Computed properties of Nb2Mo3Si10 (Fmmm)

The starting structure is that of MoSi2 (I4/mmm), with 2/5 of the Mo replaced by Nb in one ordered arrangement.

Method
Our DFT code relaxed the cell in r2SCAN, with our DFT code's soft PAW datasets, plane waves to 500 eV, Gaussian smearing of 0.1 eV. That geometry also served for the hybrid HSE06 (our DFT code). A copy was also relaxed with PBEsol (our DFT code) and the machine-learned potential PET-OMat-S.

Computing times, on virtual CPUs of a shared AMD EPYC server
Method | k-points | One run
r2SCAN (our DFT code) | 9×9×9 | 2 min on 1 CPU
r2SCAN (VASP) | 9×9×9 | not given
PBEsol (our DFT code) | 9×9×9 | 82 s on 1 CPU
TM (VASP) | 9×9×9 | not given
r2SCAN+SOC (our DFT code) | 9×9×9 | 2.7 min on 4 CPUs
HSE06 (our DFT code) | 9×9×9 | 80 s on 16 CPUs
HSE03 (our DFT code) | 9×9×9 | 80 s on 16 CPUs
PET-OMat-S | n/a | under 1 s on 1 CPU
One run is the wall time to compute the 15-atom cell from scratch, at fixed geometry with those k-points, plus any analysis of its bands, orbitals and charges, which differs between methods.

HSE06 tends to make a metal's bands too wide and its moments too large, so a GGA is often nearer to measurement. The density of states is a broadened average over interpolated bands, and can be 20% or more from the value at the Fermi level itself.

Properties
Property | r2SCAN | HSE06 | PBEsol | PET-OMat-S
Formation energy (eV/atom) | −0.442 | n/a | −0.580 | −0.460
Volume per atom (Å³) | 13.86 | n/a | 13.74 | 14.06
Bulk modulus (GPa) | n/a | n/a | 204 | 186
Density of states within 0.4 eV of E_F (states/eV per atom) | 0.23 | 0.19 | 0.25 | n/a
Shear modulus (GPa) | n/a | n/a | 162 | 137
Debye temperature from elasticity (K) | n/a | n/a | 708 | 655
Highest phonon at Γ (cm⁻¹) | n/a | n/a | 412 | 396

It has no band gap in r2SCAN, and the states at the Fermi level are mainly Nb d and Mo d. It has none in HSE06 or HSE03 either.

Stability
At 0 K, PBEsol finds no imaginary vibration at the zone centre.

Structure
data_Nb2Mo3Si10
_symmetry_space_group_name_H-M 'Fmmm'
_symmetry_Int_Tables_number 69
_cell_length_a 4.578
_cell_length_b 7.96
_cell_length_c 22.825
_cell_angle_alpha 90
_cell_angle_beta 90
_cell_angle_gamma 90
loop_
_atom_site_label
_atom_site_fract_x
_atom_site_fract_y
_atom_site_fract_z
Si1 0 0.1665 0.3014
Si2 0 0.1657 0.0989
Si3 0 0.3351 0
Nb1 0 0 0.1997
Mo1 0 0 0.4014
Mo2 0 0 0